Relaxed structures: V5W2

In V5W2, every V atom was replaced by Zr, Nb or Hf. Each began in the structure of V5W2, and the atoms and the lattice relaxed within its symmetry.

V5W2 (R-3m), relaxed in HISS:
{"group": "R-3m", "cell": {"a": 4.35, "c": 17.584}, "sites": [["V", "3a", 0, 0, 0], ["V", "6c", 0, 0, 0.1426], ["V", "6c", 0, 0, 0.432], ["W", "6c", 0, 0, 0.2841]]}

Zr5W2 (R-3m), relaxed in PBEsol:
{"group": "R-3m", "cell": {"a": 4.88, "c": 20.215}, "sites": [["W", "6c", 0, 0, 0.2898], ["Zr", "3a", 0, 0, 0], ["Zr", "6c", 0, 0, 0.1558], ["Zr", "6c", 0, 0, 0.4221]]}

Zr5W2 (R-3m), relaxed in HSE06:
{"group": "R-3m", "cell": {"a": 4.97, "c": 20.394}, "sites": [["W", "6c", 0, 0, 0.2954], ["Zr", "3a", 0, 0, 0], ["Zr", "6c", 0, 0, 0.1623], ["Zr", "6c", 0, 0, 0.4234]]}

Zr5W2 (R-3m), relaxed in HISS:
{"group": "R-3m", "cell": {"a": 4.991, "c": 20.41}, "sites": [["W", "6c", 0, 0, 0.2973], ["Zr", "3a", 0, 0, 0], ["Zr", "6c", 0, 0, 0.1635], ["Zr", "6c", 0, 0, 0.4242]]}

Nb5W2 (R-3m), relaxed in HISS:
{"group": "R-3m", "cell": {"a": 4.621, "c": 19.494}, "sites": [["Nb", "3a", 0, 0, 0], ["Nb", "6c", 0, 0, 0.1466], ["Nb", "6c", 0, 0, 0.4253], ["W", "6c", 0, 0, 0.2853]]}

Hf5W2 (R-3m), relaxed in PBEsol:
{"group": "R-3m", "cell": {"a": 4.808, "c": 20.315}, "sites": [["Hf", "3a", 0, 0, 0], ["Hf", "6c", 0, 0, 0.1465], ["Hf", "6c", 0, 0, 0.4188], ["W", "6c", 0, 0, 0.2815]]}

Hf5W2 (R-3m), relaxed in HSE06:
{"group": "R-3m", "cell": {"a": 4.897, "c": 20.87}, "sites": [["Hf", "3a", 0, 0, 0], ["Hf", "6c", 0, 0, 0.1403], ["Hf", "6c", 0, 0, 0.4118], ["W", "6c", 0, 0, 0.275]]}

Hf5W2 (R-3m), relaxed in HISS:
{"group": "R-3m", "cell": {"a": 4.899, "c": 20.904}, "sites": [["Hf", "3a", 0, 0, 0], ["Hf", "6c", 0, 0, 0.1402], ["Hf", "6c", 0, 0, 0.4116], ["W", "6c", 0, 0, 0.2749]]}

Nb5W2 (R-3m), held on the lattice of V5W2, relaxed in r2SCAN:
{"group": "R-3m", "cell": {"a": 4.319, "c": 18.17}, "sites": [["Nb", "3a", 0, 0, 0], ["Nb", "6c", 0, 0, 0.1434], ["Nb", "6c", 0, 0, 0.4277], ["W", "6c", 0, 0, 0.286]]}

Nb5W2 (R-3m), held on the lattice of V5W2, relaxed in PBEsol:
{"group": "R-3m", "cell": {"a": 4.283, "c": 18.102}, "sites": [["Nb", "3a", 0, 0, 0], ["Nb", "6c", 0, 0, 0.1432], ["Nb", "6c", 0, 0, 0.4279], ["W", "6c", 0, 0, 0.286]]}

Nb5W2 (R-3m), held on the lattice of V5W2, relaxed in HSE06:
{"group": "R-3m", "cell": {"a": 4.324, "c": 17.938}, "sites": [["Nb", "3a", 0, 0, 0], ["Nb", "6c", 0, 0, 0.1433], ["Nb", "6c", 0, 0, 0.4279], ["W", "6c", 0, 0, 0.286]]}

Nb5W2 (R-3m), held on the lattice of V5W2, relaxed in HISS:
{"group": "R-3m", "cell": {"a": 4.351, "c": 17.579}, "sites": [["Nb", "3a", 0, 0, 0], ["Nb", "6c", 0, 0, 0.1431], ["Nb", "6c", 0, 0, 0.4282], ["W", "6c", 0, 0, 0.286]]}
